Relaxed structures: InGa2AlP4

In InGa2AlP4, one In atom in 4 was replaced by Sn, Tl or Pb. All runs used one cell of 32 atoms, in which the atoms and the lattice relaxed.

InGa2AlP4 (P3m1), relaxed in r2SCAN (our DFT code):
{"group": "P3m1", "cell": {"a": 3.925, "c": 12.98}, "sites": [["Al", "1b", "1/3", "2/3", 0.0078], ["Ga", "1b", "1/3", "2/3", 0.492], ["Ga", "1c", "2/3", "1/3", 0.2494], ["In", "1c", "2/3", "1/3", 0.7478], ["P", "1b", "1/3", "2/3", 0.3092], ["P", "1b", "1/3", "2/3", 0.826], ["P", "1c", "2/3", "1/3", 0.0665], ["P", "1c", "2/3", "1/3", 0.5513]]}

InGa2AlP4 (P3m1), relaxed in PBEsol (our DFT code):
{"group": "P3m1", "cell": {"a": 3.915, "c": 12.932}, "sites": [["Al", "1b", "1/3", "2/3", 0.0079], ["Ga", "1b", "1/3", "2/3", 0.4923], ["Ga", "1c", "2/3", "1/3", 0.2497], ["In", "1c", "2/3", "1/3", 0.7475], ["P", "1b", "1/3", "2/3", 0.3092], ["P", "1b", "1/3", "2/3", 0.8256], ["P", "1c", "2/3", "1/3", 0.0666], ["P", "1c", "2/3", "1/3", 0.5513]]}

InGa2AlP4 (P3m1), relaxed in GAM (VASP):
{"group": "P3m1", "cell": {"a": 3.953, "c": 13.046}, "sites": [["Al", "1b", "1/3", "2/3", 0.0068], ["Ga", "1b", "1/3", "2/3", 0.4924], ["Ga", "1c", "2/3", "1/3", 0.2481], ["In", "1c", "2/3", "1/3", 0.7501], ["P", "1b", "1/3", "2/3", 0.3088], ["P", "1b", "1/3", "2/3", 0.8262], ["P", "1c", "2/3", "1/3", 0.0644], ["P", "1c", "2/3", "1/3", 0.5531]]}

InGa2AlP4 (P3m1), relaxed in r2SCAN+SOC (our DFT code):
{"group": "P3m1", "cell": {"a": 3.925, "c": 12.979}, "sites": [["Al", "1b", "1/3", "2/3", 0.0078], ["Ga", "1b", "1/3", "2/3", 0.4921], ["Ga", "1c", "2/3", "1/3", 0.2494], ["In", "1c", "2/3", "1/3", 0.7478], ["P", "1b", "1/3", "2/3", 0.3092], ["P", "1b", "1/3", "2/3", 0.8259], ["P", "1c", "2/3", "1/3", 0.0665], ["P", "1c", "2/3", "1/3", 0.5513]]}

Sn substituting for In in InGa2AlP4 (P3m1), 1 in 4, relaxed in r2SCAN (our DFT code):
{"group": "P3m1", "cell": {"a": 7.876, "c": 12.951}, "sites": [["Al", "1b", "1/3", "2/3", 0.9897], ["Al", "3d", 0.3345, 0.1672, 0.9892], ["Ga", "1a", 0, 0, 0.7492], ["Ga", "1b", "1/3", "2/3", 0.5098], ["Ga", "3d", 0.0003, 0.5001, 0.749], ["Ga", "3d", 0.3353, 0.1676, 0.509], ["In", "3d", 0.0036, 0.5018, 0.2551], ["P", "1a", 0, 0, 0.4503], ["P", "1a", 0, 0, 0.9338], ["P", "1b", "1/3", "2/3", 0.1731], ["P", "1b", "1/3", "2/3", 0.6921], ["P", "3d", 0.0002, 0.5001, 0.4508], ["P", "3d", 0.0004, 0.5002, 0.933], ["P", "3d", 0.3334, 0.1667, 0.6916], ["P", "3d", 0.338, 0.169, 0.1733], ["Sn", "1a", 0, 0, 0.2493]]}

Sn substituting for In in InGa2AlP4 (P3m1), 1 in 4, relaxed in PBEsol (our DFT code):
{"group": "P3m1", "cell": {"a": 7.857, "c": 12.887}, "sites": [["Al", "1b", "1/3", "2/3", 0.9891], ["Al", "3d", 0.3346, 0.1673, 0.989], ["Ga", "1a", 0, 0, 0.7492], ["Ga", "1b", "1/3", "2/3", 0.5099], ["Ga", "3d", 0.0001, 0.5001, 0.7486], ["Ga", "3d", 0.3351, 0.1675, 0.5086], ["In", "3d", 0.0042, 0.5021, 0.2555], ["P", "1a", 0, 0, 0.4498], ["P", "1a", 0, 0, 0.934], ["P", "1b", "1/3", "2/3", 0.1731], ["P", "1b", "1/3", "2/3", 0.6927], ["P", "3d", 0.0002, 0.5001, 0.9329], ["P", "3d", 0.0004, 0.5002, 0.4511], ["P", "3d", 0.3332, 0.1666, 0.6918], ["P", "3d", 0.3391, 0.1695, 0.1737], ["Sn", "1a", 0, 0, 0.2489]]}

Sn substituting for In in InGa2AlP4 (P3m1), 1 in 4, relaxed in GAM (VASP):
{"group": "P3m1", "cell": {"a": 7.926, "c": 13.053}, "sites": [["Al", "1b", "1/3", "2/3", 0.9918], ["Al", "3d", 0.3345, 0.1673, 0.9894], ["Ga", "1a", 0, 0, 0.751], ["Ga", "1b", "1/3", "2/3", 0.5089], ["Ga", "3d", 0.0008, 0.5004, 0.7514], ["Ga", "3d", 0.3344, 0.1672, 0.5094], ["In", "3d", 0.0023, 0.5011, 0.2522], ["P", "1a", 0, 0, 0.4497], ["P", "1a", 0, 0, 0.9352], ["P", "1b", "1/3", "2/3", 0.1735], ["P", "1b", "1/3", "2/3", 0.692], ["P", "3d", 0.0011, 0.5005, 0.9351], ["P", "3d", 0.3336, 0.1668, 0.6927], ["P", "3d", 0.3372, 0.1686, 0.1716], ["P", "3d", 0.5001, 0.0002, 0.4485], ["Sn", "1a", 0, 0, 0.2471]]}

Sn substituting for In in InGa2AlP4 (P3m1), 1 in 4, relaxed in r2SCAN+SOC (our DFT code):
{"group": "P3m1", "cell": {"a": 7.871, "c": 12.961}, "sites": [["Al", "1b", "1/3", "2/3", 0.99], ["Al", "3d", 0.3346, 0.1673, 0.9892], ["Ga", "1a", 0, 0, 0.7493], ["Ga", "1b", "1/3", "2/3", 0.5096], ["Ga", "3d", 0.0004, 0.5002, 0.7492], ["Ga", "3d", 0.3351, 0.1676, 0.5092], ["In", "3d", 0.0033, 0.5017, 0.2549], ["P", "1a", 0, 0, 0.4509], ["P", "1a", 0, 0, 0.9336], ["P", "1b", "1/3", "2/3", 0.1733], ["P", "1b", "1/3", "2/3", 0.6919], ["P", "3d", 0.0001, 0.5, 0.4506], ["P", "3d", 0.0006, 0.5003, 0.9329], ["P", "3d", 0.3336, 0.1668, 0.6918], ["P", "3d", 0.3382, 0.1691, 0.173], ["Sn", "1a", 0, 0, 0.2493]]}

Sn substituting for In in InGa2AlP4 (P3m1), 1 in 4, relaxed in HSE06 (our DFT code):
{"group": "P3m1", "cell": {"a": 7.869, "c": 13.007}, "sites": [["Al", "1b", "1/3", "2/3", 0.9907], ["Al", "3d", 0.3356, 0.1678, 0.9901], ["Ga", "1a", 0, 0, 0.7507], ["Ga", "1b", "1/3", "2/3", 0.5087], ["Ga", "3d", 0.0006, 0.5003, 0.7501], ["Ga", "3d", 0.3344, 0.1672, 0.5092], ["In", "3d", 0.0029, 0.5014, 0.254], ["P", "1a", 0, 0, 0.4504], ["P", "1a", 0, 0, 0.9347], ["P", "1b", "1/3", "2/3", 0.1736], ["P", "1b", "1/3", "2/3", 0.691], ["P", "3d", 0.0009, 0.5005, 0.9334], ["P", "3d", 0.3335, 0.1668, 0.6917], ["P", "3d", 0.3393, 0.1696, 0.1727], ["P", "3d", 0.5, 0.0001, 0.4493], ["Sn", "1a", 0, 0, 0.2484]]}

Tl substituting for In in InGa2AlP4 (P3m1), 1 in 4, relaxed in r2SCAN (our DFT code):
{"group": "P3m1", "cell": {"a": 7.858, "c": 13.002}, "sites": [["Al", "1b", "1/3", "2/3", 0.9923], ["Al", "3d", 0.3336, 0.1668, 0.9915], ["Ga", "1a", 0, 0, 0.7505], ["Ga", "1b", "1/3", "2/3", 0.5078], ["Ga", "3d", 0.0003, 0.5002, 0.7506], ["Ga", "3d", 0.3345, 0.1673, 0.5086], ["In", "3d", 0.0001, 0.5, 0.2521], ["P", "1a", 0, 0, 0.4524], ["P", "1a", 0, 0, 0.9333], ["P", "1b", "1/3", "2/3", 0.1741], ["P", "1b", "1/3", "2/3", 0.6905], ["P", "3d", 0.0004, 0.5002, 0.9331], ["P", "3d", 0.3337, 0.1669, 0.6911], ["P", "3d", 0.3371, 0.1686, 0.1727], ["P", "3d", 0.5, 0, 0.4485], ["Tl", "1a", 0, 0, 0.2544]]}

Tl substituting for In in InGa2AlP4 (P3m1), 1 in 4, relaxed in PBEsol (our DFT code):
{"group": "P3m1", "cell": {"a": 7.838, "c": 12.953}, "sites": [["Al", "1b", "1/3", "2/3", 0.9923], ["Al", "3d", 0.3336, 0.1668, 0.9914], ["Ga", "1a", 0, 0, 0.7502], ["Ga", "1b", "1/3", "2/3", 0.5076], ["Ga", "3d", 0.0004, 0.5002, 0.7503], ["Ga", "3d", 0.3345, 0.1672, 0.5083], ["In", "3d", 0.0001, 0.5, 0.2524], ["P", "1a", 0, 0, 0.4523], ["P", "1a", 0, 0, 0.9332], ["P", "1b", "1/3", "2/3", 0.1746], ["P", "1b", "1/3", "2/3", 0.6905], ["P", "3d", 0.0005, 0.5002, 0.9331], ["P", "3d", 0.3337, 0.1669, 0.6912], ["P", "3d", 0.3371, 0.1686, 0.1731], ["P", "3d", 0.5, 0, 0.4485], ["Tl", "1a", 0, 0, 0.2544]]}

Tl substituting for In in InGa2AlP4 (P3m1), 1 in 4, relaxed in GAM (VASP):
{"group": "P3m1", "cell": {"a": 7.916, "c": 13.072}, "sites": [["Al", "1b", "1/3", "2/3", 0.9934], ["Al", "3d", 0.3337, 0.1668, 0.9922], ["Ga", "1a", 0, 0, 0.7518], ["Ga", "1b", "1/3", "2/3", 0.5073], ["Ga", "3d", 0.0005, 0.5002, 0.7519], ["Ga", "3d", 0.3344, 0.1672, 0.5085], ["In", "3d", 0.5, 0, 0.2499], ["P", "1a", 0, 0, 0.4507], ["P", "1a", 0, 0, 0.9353], ["P", "1b", "1/3", "2/3", 0.174], ["P", "1b", "1/3", "2/3", 0.6908], ["P", "3d", 0.0005, 0.5003, 0.9352], ["P", "3d", 0.3337, 0.1669, 0.6917], ["P", "3d", 0.3376, 0.1688, 0.1722], ["P", "3d", 0.5001, 0.0002, 0.4468], ["Tl", "1a", 0, 0, 0.2514]]}

Tl substituting for In in InGa2AlP4 (P3m1), 1 in 4, relaxed in r2SCAN+SOC (our DFT code):
{"group": "P3m1", "cell": {"a": 7.856, "c": 12.997}, "sites": [["Al", "1b", "1/3", "2/3", 0.9923], ["Al", "3d", 0.3335, 0.1667, 0.9916], ["Ga", "1a", 0, 0, 0.7505], ["Ga", "1b", "1/3", "2/3", 0.5078], ["Ga", "3d", 0.0003, 0.5001, 0.7506], ["Ga", "3d", 0.3344, 0.1672, 0.5084], ["In", "3d", 0.0001, 0.5, 0.2521], ["P", "1a", 0, 0, 0.4519], ["P", "1a", 0, 0, 0.9333], ["P", "1b", "1/3", "2/3", 0.1741], ["P", "1b", "1/3", "2/3", 0.6905], ["P", "3d", 0.0003, 0.5002, 0.9332], ["P", "3d", 0.3337, 0.1668, 0.691], ["P", "3d", 0.3364, 0.1682, 0.173], ["P", "3d", 0.5, 0, 0.4484], ["Tl", "1a", 0, 0, 0.2543]]}

Tl substituting for In in InGa2AlP4 (P3m1), 1 in 4, relaxed in HSE06 (our DFT code):
{"group": "P3m1", "cell": {"a": 7.867, "c": 12.998}, "sites": [["Al", "1b", "1/3", "2/3", 0.9925], ["Al", "3d", 0.3336, 0.1668, 0.9918], ["Ga", "1a", 0, 0, 0.7506], ["Ga", "1b", "1/3", "2/3", 0.5075], ["Ga", "3d", 0.0003, 0.5001, 0.7507], ["Ga", "3d", 0.3343, 0.1672, 0.5082], ["In", "3d", 0.0001, 0.5001, 0.2517], ["P", "1a", 0, 0, 0.4512], ["P", "1a", 0, 0, 0.9339], ["P", "1b", "1/3", "2/3", 0.1745], ["P", "1b", "1/3", "2/3", 0.6906], ["P", "3d", 0.0004, 0.5002, 0.9337], ["P", "3d", 0.3337, 0.1668, 0.6912], ["P", "3d", 0.3368, 0.1684, 0.1733], ["P", "3d", 0.5, 0, 0.448], ["Tl", "1a", 0, 0, 0.2535]]}

Pb substituting for In in InGa2AlP4 (P3m1), 1 in 4, relaxed in r2SCAN (our DFT code):
{"group": "P3m1", "cell": {"a": 7.86, "c": 13.103}, "sites": [["Al", "1b", "1/3", "2/3", 0.9924], ["Al", "3d", 0.3358, 0.1679, 0.9887], ["Ga", "1a", 0, 0, 0.7505], ["Ga", "1b", "1/3", "2/3", 0.5079], ["Ga", "3d", 0.0016, 0.5008, 0.751], ["Ga", "3d", 0.3351, 0.1676, 0.5114], ["In", "3d", 0.0009, 0.5004, 0.2533], ["P", "1a", 0, 0, 0.4618], ["P", "1a", 0, 0, 0.9329], ["P", "1b", "1/3", "2/3", 0.1742], ["P", "1b", "1/3", "2/3", 0.6894], ["P", "3d", 0.0024, 0.5012, 0.9319], ["P", "3d", 0.3349, 0.1674, 0.6926], ["P", "3d", 0.347, 0.1735, 0.1684], ["P", "3d", 0.5004, 0.0008, 0.449], ["Pb", "1a", 0, 0, 0.252]]}

Pb substituting for In in InGa2AlP4 (P3m1), 1 in 4, relaxed in PBEsol (our DFT code):
{"group": "P3m1", "cell": {"a": 7.839, "c": 13.042}, "sites": [["Al", "1b", "1/3", "2/3", 0.9923], ["Al", "3d", 0.336, 0.168, 0.9885], ["Ga", "1a", 0, 0, 0.7504], ["Ga", "1b", "1/3", "2/3", 0.5079], ["Ga", "3d", 0.0018, 0.5009, 0.7506], ["Ga", "3d", 0.335, 0.1675, 0.511], ["In", "3d", 0.0015, 0.5007, 0.2541], ["P", "1a", 0, 0, 0.4599], ["P", "1a", 0, 0, 0.9331], ["P", "1b", "1/3", "2/3", 0.1746], ["P", "1b", "1/3", "2/3", 0.6896], ["P", "3d", 0.0025, 0.5012, 0.9319], ["P", "3d", 0.3346, 0.1673, 0.6926], ["P", "3d", 0.3482, 0.1741, 0.1689], ["P", "3d", 0.5003, 0.0007, 0.4494], ["Pb", "1a", 0, 0, 0.251]]}

Pb substituting for In in InGa2AlP4 (P3m1), 1 in 4, relaxed in GAM (VASP):
{"group": "P3m1", "cell": {"a": 7.921, "c": 13.175}, "sites": [["Al", "1b", "1/3", "2/3", 0.9937], ["Al", "3d", 0.3357, 0.1679, 0.9893], ["Ga", "1a", 0, 0, 0.7518], ["Ga", "1b", "1/3", "2/3", 0.5078], ["Ga", "3d", 0.0013, 0.5007, 0.7526], ["Ga", "3d", 0.3352, 0.1676, 0.5108], ["In", "3d", 0.0003, 0.5001, 0.2506], ["P", "1a", 0, 0, 0.4611], ["P", "1a", 0, 0, 0.9347], ["P", "1b", "1/3", "2/3", 0.1743], ["P", "1b", "1/3", "2/3", 0.6904], ["P", "3d", 0.0023, 0.5012, 0.9342], ["P", "3d", 0.3351, 0.1675, 0.693], ["P", "3d", 0.3464, 0.1732, 0.1677], ["P", "3d", 0.5004, 0.0007, 0.4472], ["Pb", "1a", 0, 0, 0.2502]]}

Pb substituting for In in InGa2AlP4 (P3m1), 1 in 4, relaxed in r2SCAN+SOC (our DFT code):
{"group": "P3m1", "cell": {"a": 7.857, "c": 13.1}, "sites": [["Al", "1b", "1/3", "2/3", 0.9924], ["Al", "3d", 0.3358, 0.1679, 0.9887], ["Ga", "1a", 0, 0, 0.7504], ["Ga", "1b", "1/3", "2/3", 0.5079], ["Ga", "3d", 0.0016, 0.5008, 0.7509], ["Ga", "3d", 0.335, 0.1675, 0.5114], ["In", "3d", 0.001, 0.5005, 0.2535], ["P", "1a", 0, 0, 0.4615], ["P", "1a", 0, 0, 0.9329], ["P", "1b", "1/3", "2/3", 0.1743], ["P", "1b", "1/3", "2/3", 0.6894], ["P", "3d", 0.0023, 0.5012, 0.9319], ["P", "3d", 0.3349, 0.1675, 0.6925], ["P", "3d", 0.3469, 0.1734, 0.1685], ["P", "3d", 0.5004, 0.0008, 0.449], ["Pb", "1a", 0, 0, 0.2515]]}

Pb substituting for In in InGa2AlP4 (P3m1), 1 in 4, relaxed in HSE06 (VASP):
{"group": "P3m1", "cell": {"a": 7.867, "c": 13.09}, "sites": [["Al", "1b", "1/3", "2/3", 0.9926], ["Al", "3d", 0.3363, 0.1681, 0.9892], ["Ga", "1a", 0, 0, 0.7506], ["Ga", "1b", "1/3", "2/3", 0.5076], ["Ga", "3d", 0.0015, 0.5007, 0.751], ["Ga", "3d", 0.3347, 0.1674, 0.511], ["In", "3d", 0.0012, 0.5006, 0.2532], ["P", "1a", 0, 0, 0.4598], ["P", "1a", 0, 0, 0.9337], ["P", "1b", "1/3", "2/3", 0.1746], ["P", "1b", "1/3", "2/3", 0.6895], ["P", "3d", 0.0023, 0.5011, 0.9325], ["P", "3d", 0.3348, 0.1674, 0.6926], ["P", "3d", 0.348, 0.174, 0.1691], ["P", "3d", 0.5004, 0.0008, 0.4487], ["Pb", "1a", 0, 0, 0.2502]]}
